Relaxed structures: Cd4S2SeTe

A uniaxial stress strained Cd4S2SeTe along [1-100]. Positive strain is tensile. Indices refer to the conventional cell of the ordered crystal (R3m). The atoms and the rest of the lattice relaxed, so that the only stress is the imposed one.

Cd4S2SeTe (R3m), relaxed in vdW-DF-cx (VASP):
{"group": "R3m", "cell": {"a": 4.296, "c": 42.256}, "sites": [["Cd", "3a", 0, 0, 0.0048], ["Cd", "3a", 0, 0, 0.2538], ["Cd", "3a", 0, 0, 0.4922], ["Cd", "3a", 0, 0, 0.7488], ["S", "3a", 0, 0, 0.4325], ["S", "3a", 0, 0, 0.6886], ["Se", "3a", 0, 0, 0.942], ["Te", "3a", 0, 0, 0.1873]]}

Cd4S2SeTe (R3m), relaxed in BEEF-vdW (VASP):
{"group": "R3m", "cell": {"a": 4.394, "c": 43.175}, "sites": [["Cd", "3a", 0, 0, 0.0047], ["Cd", "3a", 0, 0, 0.2537], ["Cd", "3a", 0, 0, 0.4924], ["Cd", "3a", 0, 0, 0.7487], ["S", "3a", 0, 0, 0.4328], ["S", "3a", 0, 0, 0.6887], ["Se", "3a", 0, 0, 0.9419], ["Te", "3a", 0, 0, 0.1871]]}

Cd4S2SeTe (R3m), relaxed in r2SCAN0+SOC (our DFT code):
{"group": "R3m", "cell": {"a": 4.299, "c": 42.274}, "sites": [["Cd", "3a", 0, 0, 0.2513], ["Cd", "3a", 0, 0, 0.5075], ["Cd", "3a", 0, 0, 0.7462], ["Cd", "3a", 0, 0, 0.9955], ["S", "3a", 0, 0, 0.3114], ["S", "3a", 0, 0, 0.5673], ["Se", "3a", 0, 0, 0.0581], ["Te", "3a", 0, 0, 0.8127]]}

Cd4S2SeTe (R3m), -0.75% uniaxial strain along [1-100], relaxed in r2SCAN (our DFT code):
{"group": "Cm", "cell": {"a": 7.422, "b": 4.333, "c": 14.387, "beta": 100.23}, "sites": [["Cd", "2a", 0.005, 0, 0.0137], ["Cd", "2a", 0.2487, 0.5, 0.2461], ["Cd", "2a", 0.2546, 0, 0.7613], ["Cd", "2a", 0.493, 0, 0.477], ["S", "2a", 0.1882, 0.5, 0.0659], ["S", "2a", 0.4318, 0, 0.2981], ["Se", "2a", 0.4418, 0.5, 0.8259], ["Te", "2a", 0.1869, 0, 0.562]]}

Cd4S2SeTe (R3m), -0.75% uniaxial strain along [1-100], relaxed in PBEsol (our DFT code):
{"group": "Cm", "cell": {"a": 7.349, "b": 4.291, "c": 14.269, "beta": 100.21}, "sites": [["Cd", "2a", 0.0052, 0, 0.0139], ["Cd", "2a", 0.2487, 0.5, 0.246], ["Cd", "2a", 0.2546, 0, 0.7613], ["Cd", "2a", 0.493, 0, 0.4765], ["S", "2a", 0.1882, 0.5, 0.0659], ["S", "2a", 0.4317, 0, 0.2981], ["Se", "2a", 0.4418, 0.5, 0.826], ["Te", "2a", 0.1869, 0, 0.5622]]}

Cd4S2SeTe (R3m), -0.75% uniaxial strain along [1-100], relaxed in r2SCAN0+SOC (our DFT code):
{"group": "Cm", "cell": {"a": 7.389, "b": 4.314, "c": 14.341, "beta": 100.21}, "sites": [["Cd", "2a", 0.0049, 0, 0.0134], ["Cd", "2a", 0.2487, 0.5, 0.246], ["Cd", "2a", 0.2545, 0, 0.7613], ["Cd", "2a", 0.4931, 0, 0.4772], ["S", "2a", 0.1882, 0.5, 0.0659], ["S", "2a", 0.4319, 0, 0.2984], ["Se", "2a", 0.4417, 0.5, 0.8258], ["Te", "2a", 0.187, 0, 0.562]]}

Cd4S2SeTe (R3m), +0.75% uniaxial strain along [1-100], relaxed in r2SCAN (our DFT code):
{"group": "Cm", "cell": {"a": 7.534, "b": 4.302, "c": 14.319, "beta": 99.79}, "sites": [["Cd", "2a", 0.0082, 0.5, 0.5227], ["Cd", "2a", 0.2469, 0.5, 0.2382], ["Cd", "2a", 0.2512, 0, 0.7536], ["Cd", "2a", 0.4958, 0.5, 0.9859], ["S", "2a", 0.0666, 0.5, 0.7023], ["S", "2a", 0.3111, 0, 0.9345], ["Se", "2a", 0.0579, 0, 0.1744], ["Te", "2a", 0.3124, 0.5, 0.4384]]}

Cd4S2SeTe (R3m), +0.75% uniaxial strain along [1-100], relaxed in PBEsol (our DFT code):
{"group": "Cm", "cell": {"a": 7.46, "b": 4.259, "c": 14.203, "beta": 99.77}, "sites": [["Cd", "2a", 0.0085, 0.5, 0.5231], ["Cd", "2a", 0.2469, 0.5, 0.2384], ["Cd", "2a", 0.2512, 0, 0.7536], ["Cd", "2a", 0.4957, 0.5, 0.9858], ["S", "2a", 0.0665, 0.5, 0.7022], ["S", "2a", 0.311, 0, 0.9344], ["Se", "2a", 0.0578, 0, 0.1743], ["Te", "2a", 0.3123, 0.5, 0.4382]]}

Cd4S2SeTe (R3m), +0.75% uniaxial strain along [1-100], relaxed in r2SCAN0+SOC (our DFT code):
{"group": "Cm", "cell": {"a": 7.501, "b": 4.284, "c": 14.275, "beta": 99.78}, "sites": [["Cd", "2a", 0.0081, 0.5, 0.5224], ["Cd", "2a", 0.2469, 0.5, 0.2383], ["Cd", "2a", 0.2513, 0, 0.7537], ["Cd", "2a", 0.4959, 0.5, 0.9863], ["S", "2a", 0.0665, 0.5, 0.702], ["S", "2a", 0.3111, 0, 0.9344], ["Se", "2a", 0.058, 0, 0.1746], ["Te", "2a", 0.3124, 0.5, 0.4383]]}

Cd4S2SeTe (R3m), +1.5% uniaxial strain along [1-100], relaxed in r2SCAN (our DFT code):
{"group": "Cm", "cell": {"a": 7.591, "b": 4.287, "c": 14.285, "beta": 99.59}, "sites": [["Cd", "2a", 0.0087, 0.5, 0.5225], ["Cd", "2a", 0.2475, 0.5, 0.238], ["Cd", "2a", 0.2512, 0, 0.7534], ["Cd", "2a", 0.4962, 0.5, 0.9857], ["S", "2a", 0.0658, 0.5, 0.7025], ["S", "2a", 0.3107, 0, 0.9346], ["Se", "2a", 0.0578, 0, 0.1746], ["Te", "2a", 0.3121, 0.5, 0.4386]]}

Cd4S2SeTe (R3m), +1.5% uniaxial strain along [1-100], relaxed in PBEsol (our DFT code):
{"group": "Cm", "cell": {"a": 7.516, "b": 4.243, "c": 14.172, "beta": 99.57}, "sites": [["Cd", "2a", 0.0092, 0.5, 0.523], ["Cd", "2a", 0.2476, 0.5, 0.2381], ["Cd", "2a", 0.2512, 0, 0.7535], ["Cd", "2a", 0.4961, 0.5, 0.9855], ["S", "2a", 0.0657, 0.5, 0.7024], ["S", "2a", 0.3106, 0, 0.9346], ["Se", "2a", 0.0577, 0, 0.1745], ["Te", "2a", 0.312, 0.5, 0.4384]]}

Cd4S2SeTe (R3m), +1.5% uniaxial strain along [1-100], relaxed in vdW-DF-cx (VASP):
{"group": "Cm", "cell": {"a": 7.553, "b": 4.263, "c": 14.237, "beta": 99.55}, "sites": [["Cd", "2a", 0.0092, 0.5, 0.5231], ["Cd", "2a", 0.2477, 0.5, 0.2381], ["Cd", "2a", 0.251, 0, 0.7534], ["Cd", "2a", 0.4963, 0.5, 0.9852], ["S", "2a", 0.0655, 0.5, 0.7029], ["S", "2a", 0.3107, 0, 0.9347], ["Se", "2a", 0.0577, 0, 0.1743], ["Te", "2a", 0.3119, 0.5, 0.4383]]}

Cd4S2SeTe (R3m), +1.5% uniaxial strain along [1-100], relaxed in BEEF-vdW (VASP):
{"group": "Cm", "cell": {"a": 7.726, "b": 4.364, "c": 14.548, "beta": 99.61}, "sites": [["Cd", "2a", 0.0093, 0.5, 0.5224], ["Cd", "2a", 0.2474, 0.5, 0.2385], ["Cd", "2a", 0.2513, 0, 0.7536], ["Cd", "2a", 0.4956, 0.5, 0.9857], ["S", "2a", 0.0659, 0.5, 0.7021], ["S", "2a", 0.3103, 0, 0.9343], ["Se", "2a", 0.0576, 0, 0.1746], ["Te", "2a", 0.3127, 0.5, 0.439]]}

Cd4S2SeTe (R3m), +1.5% uniaxial strain along [1-100], relaxed in r2SCAN0+SOC (our DFT code):
{"group": "Cm", "cell": {"a": 7.557, "b": 4.269, "c": 14.241, "beta": 99.6}, "sites": [["Cd", "2a", 0.0086, 0.5, 0.5222], ["Cd", "2a", 0.2475, 0.5, 0.2381], ["Cd", "2a", 0.2512, 0, 0.7535], ["Cd", "2a", 0.4963, 0.5, 0.9861], ["S", "2a", 0.0657, 0.5, 0.7022], ["S", "2a", 0.3107, 0, 0.9346], ["Se", "2a", 0.0578, 0, 0.1748], ["Te", "2a", 0.312, 0.5, 0.4385]]}

Cd4S2SeTe (R3m), +1.5% uniaxial strain along [1-100], other dimensions held, relaxed in r2SCAN (our DFT code):
{"group": "Cm", "cell": {"a": 7.591, "b": 4.318, "c": 14.361, "beta": 100.15}, "sites": [["Cd", "2a", 0.008, 0.5, 0.5223], ["Cd", "2a", 0.248, 0.5, 0.2381], ["Cd", "2a", 0.2513, 0, 0.7535], ["Cd", "2a", 0.4965, 0.5, 0.9859], ["S", "2a", 0.0659, 0.5, 0.7022], ["S", "2a", 0.311, 0, 0.9345], ["Se", "2a", 0.0581, 0, 0.1747], ["Te", "2a", 0.3112, 0.5, 0.4387]]}

Cd4S2SeTe (R3m), +1.5% uniaxial strain along [1-100], other dimensions held, relaxed in PBEsol (our DFT code):
{"group": "Cm", "cell": {"a": 7.516, "b": 4.275, "c": 14.24, "beta": 100.13}, "sites": [["Cd", "2a", 0.0083, 0.5, 0.5227], ["Cd", "2a", 0.2479, 0.5, 0.2382], ["Cd", "2a", 0.2514, 0, 0.7535], ["Cd", "2a", 0.4964, 0.5, 0.9857], ["S", "2a", 0.0659, 0.5, 0.7022], ["S", "2a", 0.311, 0, 0.9345], ["Se", "2a", 0.0579, 0, 0.1746], ["Te", "2a", 0.3111, 0.5, 0.4385]]}

Cd4S2SeTe (R3m), +1.5% uniaxial strain along [1-100], other dimensions held, relaxed in r2SCAN0+SOC (our DFT code):
{"group": "Cm", "cell": {"a": 7.557, "b": 4.298, "c": 14.315, "beta": 100.13}, "sites": [["Cd", "2a", 0.008, 0.5, 0.5221], ["Cd", "2a", 0.2479, 0.5, 0.2381], ["Cd", "2a", 0.2514, 0, 0.7536], ["Cd", "2a", 0.4966, 0.5, 0.9862], ["S", "2a", 0.0659, 0.5, 0.702], ["S", "2a", 0.311, 0, 0.9345], ["Se", "2a", 0.0581, 0, 0.1748], ["Te", "2a", 0.3112, 0.5, 0.4387]]}
